Mg2Pt3O8 (R-3m)

The starting structure is that of Ca2Pt3O8 (R-3m), with Ca replaced by Mg.

PBEsol: plane-wave DFT (VASP), gave the structure
HSE06@PBE: hybrid DFT (GPAW), at the PBEsol geometry
SevenNet-l3i5: machine-learned potential, relaxed for itself

Computing times, on virtual CPUs of a shared server
Method | k-points | One run
PBEsol (VASP) | 5×5×5 | not given
HSE06@PBE (GPAW) | 3×3×3 | 4 min on 4 CPUs
SevenNet-l3i5 | n/a | 1.3 s on 1 CPU
One run is the wall time to compute the 13-atom cell from scratch, at fixed geometry with those k-points, plus any analysis of its bands, orbitals and charges, which differs between methods.

The HSE06@PBE k-mesh misses a band edge, which was reached by a step of 0.21 eV along the PBEsol bands. Spin-orbit coupling is left out of the properties listed below, though the crystal holds Pt. In PBEsol, the conduction edge lies off the points of symmetry and was only roughly located, which at times puts the electron mass 10% or more off. In PBEsol, the valence edge lies off the points of symmetry and was only roughly located, which at times puts the hole mass 10% or more off.

Property | Method and value
Band gap (eV) | PBEsol gives 1.70, HSE06@PBE gives 3.43
Formation energy (eV/atom) | PBEsol gives −1.291, SevenNet-l3i5 gives −1.162
Volume per atom (Å³) | PBEsol gives 11.71, SevenNet-l3i5 gives 12.16
Mean static permittivity | PBEsol gives 9.7
Bulk modulus (GPa) | PBEsol gives 141, SevenNet-l3i5 gives 117
Harmonic-mean electron mass (m_e) | PBEsol gives 0.878
Harmonic-mean hole mass (m_e) | PBEsol gives 1.97
Long-wavelength refractive index | PBEsol gives 2.42
Shear modulus (GPa) | PBEsol gives 43, SevenNet-l3i5 gives 31
Debye temperature from elasticity (K) | PBEsol gives 336, SevenNet-l3i5 gives 289

In PBEsol the gap is indirect; the valence edge is mainly Pt d and O p; the conduction edge is mainly Pt d.

At 0 K, PBEsol finds no imaginary vibration at the zone centre.

The crystal is trigonal, R-3m (No. 166, hexagonal axes), with a = 6.029 Å, c = 14.513 Å. Its sites are O 6c (0, 0, 0.4016), 18h (0.3635, 0.1817, 0.0792); Mg 6c (0, 0, 0.1466); Pt 9e (0, 1/2, 0). Mg has 6 O at 2.13 to 2.22 Å; Pt has 6 O at 2.00 to 2.03 Å.